Relaxed structures: Ga6P3As2Sb

One point defect at a time was put into Ga6P3As2Sb: Sb-on-P antisite (site 2 of 3); Ga vacancy (site 1 of 6). The perfect cell has 24 atoms. Its lattice was held, and the atoms relaxed.

Ga6P3As2Sb (Pmm2), relaxed in AM05 (SIESTA):
{"group": "Pmm2", "cell": {"a": 4.007, "b": 4.011, "c": 16.977}, "sites": [["As", "1b", 0, 0.5, 0.0875], ["As", "1c", 0.5, 0, 0.9188], ["Ga", "1a", 0, 0, 0.0032], ["Ga", "1a", 0, 0, 0.3282], ["Ga", "1a", 0, 0, 0.6779], ["Ga", "1d", 0.5, 0.5, 0.1719], ["Ga", "1d", 0.5, 0.5, 0.4846], ["Ga", "1d", 0.5, 0.5, 0.8344], ["P", "1b", 0, 0.5, 0.4065], ["P", "1b", 0, 0.5, 0.756], ["P", "1c", 0.5, 0, 0.25], ["Sb", "1c", 0.5, 0, 0.5812]]}

A neutral Sb-on-P antisite (site 2 of 3) in Ga6P3As2Sb (Pmm2), 24-atom cell, relaxed in r2SCAN (VASP):
24
Lattice="-3.9846 3.9855 0 -3.9846 -3.9855 0 3.9846 0 16.903" pbc="T T T"
Ga -3.985 0.023 0.029
Ga -3.985 3.963 0.029
As -3.985 -1.993 1.389
As -3.985 1.993 1.458
Ga -2.029 -1.993 2.821
Ga -1.956 1.993 2.821
P -5.977 0 4.121
P -1.992 0 4.121
Ga 0 -0.104 5.423
Ga -3.985 0.104 5.423
P -3.985 1.993 6.837
Sb -3.985 -1.993 6.91
Ga -1.824 -1.993 8.31
Ga -2.161 1.993 8.31
Sb -1.992 0 9.919
Sb 1.992 0 9.919
Ga -3.985 -0.055 11.537
Ga 0 0.055 11.537
P 0 -1.993 12.79
P 0 1.993 12.883
Ga -1.964 -1.993 14.138
Ga -2.021 1.993 14.138
As -1.992 0 15.535
As 1.992 0 15.535

A neutral Sb-on-P antisite (site 2 of 3) in Ga6P3As2Sb (Pmm2), 24-atom cell, relaxed in PBEsol (VASP):
24
Lattice="-3.9781 3.9781 0 -3.9781 -3.9781 0 3.9781 0 16.845" pbc="T T T"
Ga -3.978 0.029 0.029
Ga -3.978 3.949 0.029
As -3.978 -1.989 1.38
As -3.978 1.989 1.465
Ga -2.03 -1.989 2.817
Ga -1.948 1.989 2.817
P -5.967 0 4.11
P -1.989 0 4.11
Ga 0 -0.103 5.403
Ga -3.978 0.103 5.403
P -3.978 1.989 6.808
Sb -3.978 -1.989 6.891
Ga -1.814 -1.989 8.279
Ga -2.164 1.989 8.279
Sb -1.989 0 9.884
Sb 1.989 0 9.884
Ga -3.978 -0.061 11.499
Ga 0 0.061 11.499
P 0 -1.989 12.735
P 0 1.989 12.846
Ga -1.955 -1.989 14.084
Ga -2.023 1.989 14.084
As -1.989 0 15.479
As 1.989 0 15.479

A neutral Sb-on-P antisite (site 2 of 3) in Ga6P3As2Sb (Pmm2), 24-atom cell, relaxed in AM05 (SIESTA):
24
Lattice="-4.0073 4.0107 0 -4.0073 -4.0107 0 4.0073 0 16.9768" pbc="T T T"
Ga -4.007 0.024 0.029
Ga -4.007 3.987 0.029
As -4.007 -2.005 1.398
As -4.007 2.005 1.47
Ga -2.04 -2.005 2.842
Ga -1.967 2.005 2.842
P -6.011 0 4.146
P -2.004 0 4.146
Ga 0 -0.103 5.452
Ga -4.007 0.103 5.452
Sb -4.007 -2.005 6.944
P -4.007 2.005 6.87
Ga -1.835 -2.005 8.349
Ga -2.173 2.005 8.349
Sb -2.004 0 9.96
Sb 2.004 0 9.96
Ga -4.007 -0.055 11.582
Ga 0 0.055 11.582
P 0 -2.005 12.836
P 0 2.005 12.931
Ga -1.976 -2.005 14.19
Ga -2.032 2.005 14.19
As -2.004 0 15.597
As 2.004 0 15.597

A neutral Ga vacancy (site 1 of 6) in Ga6P3As2Sb (Pmm2), 24-atom cell, spin-polarized, relaxed in r2SCAN (VASP):
23
Lattice="-3.9846 3.9855 0 -3.9846 -3.9855 0 3.9846 0 16.903" pbc="T T T"
Ga -3.985 0 0.044
As -3.985 -2.065 1.378
As -3.985 2.065 1.378
Ga -1.992 -1.993 2.797
Ga -1.992 1.993 2.797
P -5.973 0 4.166
P -1.996 0 4.166
Ga -3.985 0 5.478
Ga 0 0 5.478
P -3.985 -1.992 6.841
P -3.985 1.992 6.841
Ga -1.992 -1.993 8.156
Ga -1.992 1.993 8.156
Sb -1.995 0 9.858
Sb 1.995 0 9.858
Ga -3.985 0 11.544
Ga 0 0 11.534
P 0 -1.985 12.845
P 0 1.985 12.845
Ga -1.992 -1.993 14.223
Ga -1.992 1.993 14.223
As -2.079 0 15.635
As 2.079 0 15.635

A neutral Ga vacancy (site 1 of 6) in Ga6P3As2Sb (Pmm2), 24-atom cell, spin-polarized, relaxed in PBEsol (VASP) (doubtful):
23
Lattice="-3.9781 3.9781 0 -3.9781 -3.9781 0 3.9781 0 16.845" pbc="T T T"
Ga -3.978 0 0.038
As -3.978 -2.129 1.267
As -3.978 2.129 1.267
Ga -1.989 -1.989 2.719
Ga -1.989 1.989 2.719
P -5.952 0 4.095
P -2.004 0 4.095
Ga -3.978 0 5.43
Ga 0 0 5.407
P -3.978 -1.994 6.792
P -3.978 1.994 6.792
Ga -1.989 -1.989 8.118
Ga -1.989 1.989 8.118
Sb -2.002 0 9.832
Sb 2.002 0 9.832
Ga 0 0 11.525
Ga -3.978 0 11.569
P 0 -1.967 12.863
P 0 1.967 12.863
Ga -1.989 -1.989 14.253
Ga -1.989 1.989 14.253
As -2.159 0 15.698
As 2.159 0 15.698

A neutral Ga vacancy (site 1 of 6) in Ga6P3As2Sb (Pmm2), 24-atom cell, spin-polarized, relaxed in AM05 (SIESTA) (doubtful):
23
Lattice="-4.0073 4.0107 0 -4.0073 -4.0107 0 4.0073 0 16.9768" pbc="T T T"
Ga -4.007 0 0.04
As -4.007 -2.118 1.317
As -4.007 2.118 1.317
Ga -2.004 -2.005 2.773
Ga -2.004 2.005 2.773
P -6.001 0 4.154
P -2.014 0 4.154
Ga -4.007 0 5.491
Ga 0 0 5.478
P -4.007 -2.008 6.863
P -4.007 2.008 6.863
Ga -2.004 -2.005 8.197
Ga -2.004 2.005 8.197
Sb -2.012 0 9.904
Sb 2.012 0 9.904
Ga -4.007 0 11.62
Ga 0 0 11.591
P 0 -1.989 12.93
P 0 1.989 12.93
Ga -2.004 -2.005 14.325
Ga -2.004 2.005 14.325
As -2.14 0 15.773
As 2.14 0 15.773
